Relaxed structures: Ba2Pd6SiAs

Films of Ba2Pd6SiAs were cut with (10-10) or (11-20) faces. Each has the bulk's composition, and bare surfaces. Indices refer to the conventional cell of the ordered crystal (R-3m). The in-plane lattice was held at the bulk's, and all atoms relaxed.

The (10-10) surface of Ba2Pd6SiAs (R-3m), 7.7 Å film, relaxed in r2SCAN:
40
Lattice="6.7143 0 0 0 16.3966 0 0 0 20.3309" pbc="T T F"
Pd 0 3.004 6.698
Pd 1.927 7.31 6.856
Pd 4.787 7.31 6.856
Ba 3.357 10.261 7.163
As 3.357 13.743 7.221
Ba 3.357 0.976 7.407
Si 3.357 5.647 7.667
Pd 0 9.072 7.701
Pd 2.038 3.806 8.296
Pd 4.676 3.806 8.296
Pd 1.429 12.736 8.449
Pd 5.285 12.736 8.449
As 0 2.315 8.934
Ba 0 6.172 9.052
Pd 3.357 7.491 9.163
Si 0 10.963 9.15
Ba 0 15.382 9.288
Pd 3.357 14.649 9.509
Pd 1.36 9.196 10.061
Pd 5.354 9.196 10.061
Pd 1.997 1.736 10.27
Pd 4.717 1.736 10.27
Pd 0 12.679 10.822
Ba 3.357 11.945 11.042
Pd 0 3.44 11.168
Si 3.357 16.365 11.181
Ba 3.357 4.759 11.279
As 3.357 8.616 11.397
Pd 1.928 14.592 11.882
Pd 4.786 14.592 11.882
Pd 1.319 7.125 12.035
Pd 5.395 7.125 12.035
Pd 3.357 1.859 12.63
Si 0 5.284 12.664
Ba 0 9.955 12.924
As 0 13.585 13.11
Ba 0 0.67 13.167
Pd 1.43 3.621 13.475
Pd 5.284 3.621 13.475
Pd 3.357 7.927 13.633

The (10-10) surface of Ba2Pd6SiAs (R-3m), 7.7 Å film, relaxed in PBEsol:
40
Lattice="6.6553 0 0 0 16.2258 0 0 0 20.3309" pbc="T T F"
Pd 0 3.209 6.754
Pd 1.922 7.256 6.932
Pd 4.734 7.256 6.932
Ba 3.328 10.14 7.24
As 3.328 13.617 7.224
Ba 3.328 1.001 7.485
Si 3.328 5.573 7.733
Pd 0 8.983 7.692
Pd 2.013 3.76 8.411
Pd 4.642 3.76 8.411
Pd 1.427 12.642 8.461
Pd 5.228 12.642 8.461
As 0 2.225 8.883
Ba 0 6.118 9.049
Si 0 10.87 9.114
Pd 3.328 7.403 9.249
Ba 0 15.222 9.332
Pd 3.328 14.506 9.507
Pd 1.359 9.124 10.033
Pd 5.296 9.124 10.033
Pd 1.968 1.693 10.298
Pd 4.687 1.693 10.298
Pd 0 12.537 10.824
Ba 3.328 11.821 10.999
Pd 0 3.414 11.082
Si 3.328 16.173 11.217
Ba 3.328 4.699 11.282
As 3.328 8.592 11.448
Pd 1.315 7.058 11.92
Pd 5.34 7.058 11.92
Pd 1.9 14.401 11.87
Pd 4.755 14.401 11.87
Pd 3.328 1.835 12.639
Si 0 5.244 12.598
Ba 0 9.817 12.846
Ba 0 0.677 13.091
As 0 13.426 13.107
Pd 1.406 3.561 13.399
Pd 5.249 3.561 13.399
Pd 3.328 7.608 13.577

The (11-20) surface of Ba2Pd6SiAs (R-3m), 10.0 Å film, relaxed in r2SCAN:
30
Lattice="6.7007 0.005 0 -0.0344 9.4858 0 0 0 22.3699" pbc="T T F"
Pd 1.386 4.459 6.567
Pd 5.281 5.032 6.567
As 3.35 0.003 7.801
Ba 6.15 2.14 7.763
Ba 0.516 7.35 7.763
Pd 2.771 2.407 7.919
Si 3.333 4.745 7.893
Pd 3.895 7.084 7.919
Pd 1.356 4.327 9.219
Pd 5.31 5.164 9.219
Pd 1.92 0.42 9.795
Pd 4.746 9.071 9.795
Si 0 0 11.185
Pd 0.544 2.332 11.185
Ba 3.789 2.668 11.185
As -0.017 4.743 11.185
Ba 2.877 6.823 11.185
Pd 6.123 7.159 11.185
Pd 1.92 0.42 12.575
Pd 4.746 9.071 12.575
Pd 1.356 4.327 13.151
Pd 5.31 5.164 13.151
Pd 2.771 2.407 14.451
Si 3.333 4.745 14.476
Pd 3.895 7.084 14.451
As 3.35 0.003 14.569
Ba 6.15 2.14 14.607
Ba 0.516 7.35 14.607
Pd 1.386 4.459 15.803
Pd 5.281 5.032 15.803

The (11-20) surface of Ba2Pd6SiAs (R-3m), 10.0 Å film, relaxed in PBEsol:
30
Lattice="6.6345 -0.0001 0 -0.0413 9.3972 0 0 0 22.3699" pbc="T T F"
Pd 1.335 4.398 6.611
Pd 5.258 4.999 6.611
As 3.317 0 7.81
Ba 6.084 2.12 7.82
Ba 0.509 7.277 7.82
Pd 2.735 2.371 7.949
Si 3.297 4.699 7.896
Pd 3.858 7.026 7.949
Pd 1.339 4.279 9.242
Pd 5.254 5.118 9.242
Pd 1.921 0.41 9.807
Pd 4.672 8.987 9.807
Si 0 0 11.185
Pd 0.554 2.317 11.185
Ba 3.749 2.648 11.185
As -0.021 4.699 11.185
Ba 2.844 6.75 11.185
Pd 6.039 7.08 11.185
Pd 1.921 0.41 12.563
Pd 4.672 8.987 12.563
Pd 1.339 4.279 13.128
Pd 5.254 5.118 13.128
Pd 2.735 2.371 14.42
Pd 3.858 7.026 14.42
Si 3.297 4.699 14.473
As 3.317 0 14.56
Ba 6.084 2.12 14.55
Ba 0.509 7.277 14.55
Pd 1.335 4.398 15.759
Pd 5.258 4.999 15.759
